Hexagonal Mg2Cu3Ga from first principles

The starting structure is a calculated one from the Alexandria database (agm003435661).

Method
We optimised the atoms and lattice with plane-wave r2SCAN in our DFT code, keeping the symmetry. For comparison we relaxed it with PBEsol (our DFT code), the machine-learned potential PET-OMat-S and the hybrid HSE06 (our DFT code).

Computing times, on virtual CPUs of a shared AMD EPYC server
Method | k-points | One run
r2SCAN (our DFT code) | 8×8×4 | 44 s on 1 CPU
r2SCAN (VASP) | 8×8×4 | not given
PBEsol (our DFT code) | 8×8×4 | 35 s on 1 CPU
MS0 (VASP) | 8×8×4 | not given
TPSS (VASP) | 8×8×4 | not given
HSE06 (our DFT code) | 8×8×4 | 55 s on 8 CPUs
PET-OMat-S | n/a | under 1 s on 1 CPU
One run is the wall time to compute the 12-atom cell from scratch, at fixed geometry with those k-points, plus any analysis of its bands, orbitals and charges, which differs between methods.

HSE06 tends to make a metal's bands too wide and its moments too large, so a GGA is often nearer to measurement. The density of states is a broadened average over interpolated bands, and can be 20% or more from the value at the Fermi level itself.

Properties
Formation energy (eV/atom): r2SCAN gives −0.235, PBEsol gives −0.237, PET-OMat-S gives −0.230, HSE06 gives −0.239
Bulk modulus (GPa): PBEsol gives 101, PET-OMat-S gives 89, HSE06 gives 86
Density of states within 0.4 eV of E_F (states/eV per atom): r2SCAN gives 0.26, PBEsol gives 0.27, HSE06 gives 0.23
Shear modulus (GPa): PBEsol gives 64, PET-OMat-S gives 50

Stability
At 0 K, PBEsol finds no imaginary vibration at the zone centre.

Structure
The crystal is hexagonal (P63/mmc). Its primitive cell in extended XYZ format, in Å:
12
Lattice="5.0534 0 0 -2.5267 4.3764 0 0 0 7.8713" pbc="T T T"
Mg 0 2.918 0.487
Mg 2.527 1.459 7.385
Mg 2.527 1.459 4.422
Mg 0 2.918 3.449
Cu 2.527 2.875 1.968
Cu 0 1.501 5.903
Cu -1.227 3.626 5.903
Cu 3.753 0.751 1.968
Cu 1.3 0.751 1.968
Cu 1.227 3.626 5.903
Ga 0 0 0
Ga 0 0 3.936